Monoclinic Cu4SiGeS6 from first principles

This crystal was built from Cu2GeSe3 (Imm2) by replacing 50% of the Ge by Si in an ordered pattern, then replacing Se by S.

Method
Our DFT code relaxed the cell in r2SCAN, with our DFT code's soft PAW datasets, plane waves to 500 eV, Gaussian smearing of 0.1 eV. That geometry also served for the hybrid HSE06 (VASP). A copy was also relaxed with PBEsol (our DFT code).

Computing times, on virtual CPUs of a shared AMD EPYC server
Method | k-points | One run
r2SCAN (our DFT code) | 5×5×5 | 2.2 min on 1 CPU
PBEsol (our DFT code) | 5×5×5 | 1.8 min on 1 CPU
r2SCAN+rVV10 (VASP) | 5×5×5 | not given
TASK (VASP) | 5×5×5 | not given
B1WC (VASP) | 3×3×3 | not given
HSE06 (VASP) | 3×3×3 | not given
One run is the wall time to compute the 12-atom cell from scratch, at fixed geometry with those k-points, plus any analysis of its bands, orbitals and charges, which differs between methods.

The formation energy's elemental references include the S8 molecule.

Properties
Property | Method and value
Band gap (eV) | r2SCAN gives 0.04, HSE06 gives 0.76, PBEsol gives 0.00
Formation energy (eV/atom) | r2SCAN gives −0.494, PBEsol gives −0.433
Volume per atom (Å³) | r2SCAN gives 17.89, PBEsol gives 17.53
Highest TO phonon at Γ (cm⁻¹) | r2SCAN gives 537, PBEsol gives 522

rMGGAC in the program VASP has no result, as it failed a test of convergence.

Stability
At 0 K, r2SCAN finds no imaginary vibration at the zone centre.

Structure
The crystal is monoclinic, Cm (No. 8), with a = 6.434 Å, b = 11.011 Å, c = 6.434 Å, β = 109.7°. Its sites are Cu 4b (0.001, 0.1640, 0.501), 4b (0.498, 0.1667, 0.000); Si 2a (0.985, 0, 0.015); Ge 2a (0.483, 0, 0.517); S 2a (0.354, 0, 0.124), 2a (0.876, 0, 0.647), 4b (0.376, 0.3392, 0.124), 4b (0.373, 0.1698, 0.627). Si has 4 S at 2.11 to 2.24 Å; Cu has 4 S at 2.25 to 2.31 Å; Ge has 4 S at 2.20 to 2.39 Å.